Relaxed structures: LuCoMnSi2

In LuCoMnSi2, one Lu atom in 5 was replaced by Ti or Y. All runs used one cell of 25 atoms, in which the atoms and the lattice relaxed.

Ti substituting for Lu in LuCoMnSi2 (I-4m2), 1 in 5, spin-polarized, relaxed in PBE:
{"group": "I-4", "cell": {"a": 8.513, "c": 9.98}, "sites": [["Co", "2c", 0, 0.5, 0.25], ["Co", "8g", 0.0991, 0.7993, 0.7478], ["Lu", "8g", 0.0977, 0.3016, 0.4997], ["Mn", "2d", 0, 0.5, 0.75], ["Mn", "8g", 0.0996, 0.7994, 0.2522], ["Si", "4e", 0, 0, 0.3803], ["Si", "8g", 0.0985, 0.2929, 0.8808], ["Si", "8g", 0.0991, 0.2934, 0.1196], ["Ti", "2a", 0, 0, 0]]}

Y substituting for Lu in LuCoMnSi2 (I-4m2), 1 in 5, spin-polarized, relaxed in PBE:
{"group": "I-4", "cell": {"a": 8.66, "c": 9.903}, "sites": [["Co", "2c", 0, 0.5, 0.25], ["Co", "8g", 0.1003, 0.8, 0.7496], ["Lu", "8g", 0.1003, 0.2997, 0.5002], ["Mn", "2d", 0, 0.5, 0.75], ["Mn", "8g", 0.1003, 0.7995, 0.2506], ["Si", "4e", 0, 0, 0.377], ["Si", "8g", 0.0997, 0.3007, 0.1228], ["Si", "8g", 0.1, 0.3008, 0.8768], ["Y", "2a", 0, 0, 0]]}
